Relaxed structures: SnTe2

In SnTe2, one Sn atom in 8 was replaced by Al or Bi. All runs used one cell of 24 atoms, in which the atoms and the lattice relaxed.

SnTe2 (P63mc), relaxed in r2SCAN+D3(BJ):
{"group": "P6_3mc", "cell": {"a": 4.149, "c": 12.783}, "sites": [["Sn", "2b", "1/3", "2/3", 0.0007], ["Te", "2a", 0, 0, 0.138], ["Te", "2b", "1/3", "2/3", 0.365]]}

SnTe2 (P63mc), relaxed in rVV10 (doubtful: it relaxed to a cell whose proportions differ from the given one's by over 8%):
{"group": "P6_3mc", "cell": {"a": 4.326, "c": 12.198}, "sites": [["Sn", "2b", "1/3", "2/3", 0.0007], ["Te", "2a", 0, 0, 0.3495], ["Te", "2b", "1/3", "2/3", 0.646]]}

SnTe2 (P63mc), relaxed in HSE06+D3(BJ):
{"group": "P6_3mc", "cell": {"a": 4.085, "c": 12.186}, "sites": [["Sn", "2b", "1/3", "2/3", 0.0003], ["Te", "2a", 0, 0, 0.1444], ["Te", "2b", "1/3", "2/3", 0.3591]]}

Al substituting for Sn in SnTe2 (P63mc), 1 in 8, relaxed in r2SCAN+D3(BJ):
{"group": "P3m1", "cell": {"a": 8.276, "c": 12.532}, "sites": [["Al", "1a", 0, 0, 0.9997], ["Sn", "1c", "2/3", "1/3", 0.503], ["Sn", "3d", 0.0001, 0.5001, 0], ["Sn", "3d", 0.1678, 0.3357, 0.5006], ["Te", "1a", 0, 0, 0.3624], ["Te", "1b", "1/3", "2/3", 0.1407], ["Te", "1b", "1/3", "2/3", 0.6416], ["Te", "1c", "2/3", "1/3", 0.861], ["Te", "3d", 0.1599, 0.3198, 0.868], ["Te", "3d", 0.3184, 0.1592, 0.1336], ["Te", "3d", 0.331, 0.1655, 0.6427], ["Te", "3d", 0.5012, 0.0024, 0.3625]]}

Al substituting for Sn in SnTe2 (P63mc), 1 in 8, relaxed in rVV10:
{"group": "P3m1", "cell": {"a": 8.583, "c": 12.191}, "sites": [["Al", "1a", 0, 0, 0.9984], ["Sn", "1c", "2/3", "1/3", 0.5007], ["Sn", "3d", 0.0011, 0.5006, 0.9987], ["Sn", "3d", 0.1686, 0.3372, 0.5003], ["Te", "1a", 0, 0, 0.3545], ["Te", "1b", "1/3", "2/3", 0.15], ["Te", "1b", "1/3", "2/3", 0.6519], ["Te", "1c", "2/3", "1/3", 0.8518], ["Te", "3d", 0.1581, 0.3163, 0.8607], ["Te", "3d", 0.3133, 0.1567, 0.1394], ["Te", "3d", 0.3325, 0.1663, 0.6536], ["Te", "3d", 0.5005, 0.001, 0.355]]}

Al substituting for Sn in SnTe2 (P63mc), 1 in 8, relaxed in HSE06+D3(BJ):
{"group": "P3m1", "cell": {"a": 8.137, "c": 12.051}, "sites": [["Al", "1a", 0, 0, 0.9998], ["Sn", "1c", "2/3", "1/3", 0.5027], ["Sn", "3d", 0.0002, 0.5001, 0.9996], ["Sn", "3d", 0.1682, 0.3363, 0.5], ["Te", "1a", 0, 0, 0.3578], ["Te", "1b", "1/3", "2/3", 0.1464], ["Te", "1b", "1/3", "2/3", 0.6467], ["Te", "1c", "2/3", "1/3", 0.8564], ["Te", "3d", 0.1599, 0.3197, 0.8639], ["Te", "3d", 0.3186, 0.1593, 0.1386], ["Te", "3d", 0.3307, 0.1653, 0.6475], ["Te", "3d", 0.5013, 0.0026, 0.3573]]}

Bi substituting for Sn in SnTe2 (P63mc), 1 in 8, relaxed in r2SCAN+D3(BJ):
{"group": "P3m1", "cell": {"a": 8.374, "c": 12.571}, "sites": [["Bi", "1a", 0, 0, 0.0011], ["Sn", "1c", "2/3", "1/3", 0.4977], ["Sn", "3d", 0.1661, 0.3323, 0.4993], ["Sn", "3d", 0.5003, 0.0007, 0.0026], ["Te", "1a", 0, 0, 0.3622], ["Te", "1b", "1/3", "2/3", 0.1413], ["Te", "1b", "1/3", "2/3", 0.6369], ["Te", "1c", "2/3", "1/3", 0.8664], ["Te", "3d", 0.001, 0.5005, 0.3612], ["Te", "3d", 0.173, 0.346, 0.8611], ["Te", "3d", 0.3351, 0.1676, 0.6383], ["Te", "3d", 0.3456, 0.1728, 0.1459]]}

Bi substituting for Sn in SnTe2 (P63mc), 1 in 8, relaxed in rVV10:
{"group": "P3m1", "cell": {"a": 8.685, "c": 12.226}, "sites": [["Bi", "1a", 0, 0, 0.0002], ["Sn", "1c", "2/3", "1/3", 0.4993], ["Sn", "3d", 0.1656, 0.3312, 0.4987], ["Sn", "3d", 0.5002, 0.0003, 0.9996], ["Te", "1a", 0, 0, 0.3535], ["Te", "1b", "1/3", "2/3", 0.1509], ["Te", "1b", "1/3", "2/3", 0.6456], ["Te", "1c", "2/3", "1/3", 0.856], ["Te", "3d", 0.0006, 0.5003, 0.3544], ["Te", "3d", 0.1702, 0.3405, 0.8518], ["Te", "3d", 0.3337, 0.1668, 0.6499], ["Te", "3d", 0.3437, 0.1719, 0.1539]]}

Bi substituting for Sn in SnTe2 (P63mc), 1 in 8, relaxed in HSE06+D3(BJ):
{"group": "P3m1", "cell": {"a": 8.228, "c": 12.092}, "sites": [["Bi", "1a", 0, 0, 0.0006], ["Sn", "1c", "2/3", "1/3", 0.4978], ["Sn", "3d", 0.1658, 0.3317, 0.4994], ["Sn", "3d", 0.5003, 0.0006, 0.0015], ["Te", "1a", 0, 0, 0.3579], ["Te", "1b", "1/3", "2/3", 0.1457], ["Te", "1b", "1/3", "2/3", 0.6422], ["Te", "1c", "2/3", "1/3", 0.8615], ["Te", "3d", 0.0011, 0.5005, 0.3568], ["Te", "3d", 0.1724, 0.3448, 0.855], ["Te", "3d", 0.3354, 0.1677, 0.6445], ["Te", "3d", 0.3455, 0.1728, 0.151]]}
